Tetragonal Hf2ZrTiN4 from first principles

The starting structure is that of ZrN (Fm-3m), with 1/2 of the Zr replaced by Hf and 1/4 of the Zr replaced by Ti in one ordered arrangement.

We optimised the atoms and lattice with plane-wave r2SCAN in our DFT code, keeping the symmetry. For comparison we relaxed it with PBEsol (our DFT code) and the machine-learned potential SevenNet-l3i5.

Computing times, on virtual CPUs of a shared Intel Xeon (Granite Rapids) server
Method | k-points | One run
r2SCAN (our DFT code) | 13×13×5 | 2.5 min on 1 CPU
r2SCAN (GPAW) | 13×13×5 | not given
PBEsol (our DFT code) | 13×13×5 | 2.2 min on 1 CPU
r2SCAN+SOC (our DFT code) | 13×13×5 | 14 min on 1 CPU
SevenNet-l3i5 | n/a | under 1 s on 1 CPU
One run is the wall time to compute the 8-atom cell from scratch, at fixed geometry with those k-points, plus any analysis of its bands, orbitals and charges, which differs between methods.

The resistivity is only the part that phonons cause in a perfect, ordered crystal, by the Boltzmann equation with harmonic phonons and no thermal expansion. In tests, half of 39 compounds measured 1.2 to 2 times PBEsol's, in part from their defects. A third measured more, carbides often several times as much, and a few somewhat less. Spin-orbit coupling is left out, and can matter with Hf: in tests with Ta, W, Re, Ir and Pt, leaving it out put the resistivity 4 to 36% low. The mean over directions is the inverse of the mean conductivity, and is near a polycrystal's value.

Tetragonal, P4mm (No. 99), with a = 3.174 Å, c = 8.962 Å
N 1a (0, 0, 0.003), 1b (1/2, 1/2, 0.247), 1a (0, 0, 0.497), 1b (1/2, 1/2, 0.753)
Ti 1a (0, 0, 0.252)
Zr 1b (1/2, 1/2, 0.490)
Hf 1a (0, 0, 0.748), 1b (1/2, 1/2, 0.010)

Property | Method and value
Formation energy (eV/atom) | r2SCAN gives −1.889, PBEsol gives −1.872, SevenNet-l3i5 gives −1.745
Volume per atom (Å³) | r2SCAN gives 11.29, PBEsol gives 11.07, SevenNet-l3i5 gives 11.42
Resistivity from phonons at 300 K (mean over directions), in μΩ cm | PBEsol gives 20.1
Bulk modulus (GPa) | PBEsol gives 276, SevenNet-l3i5 gives 260

It has no band gap in r2SCAN, and the states at the Fermi level are mainly Ti d and Hf d.

At 0 K, PBEsol finds no imaginary vibration in a supercell of 144 atoms, though SevenNet-l3i5 finds it unstable, with imaginary vibration in a supercell of 32 atoms (down to 41i cm⁻¹).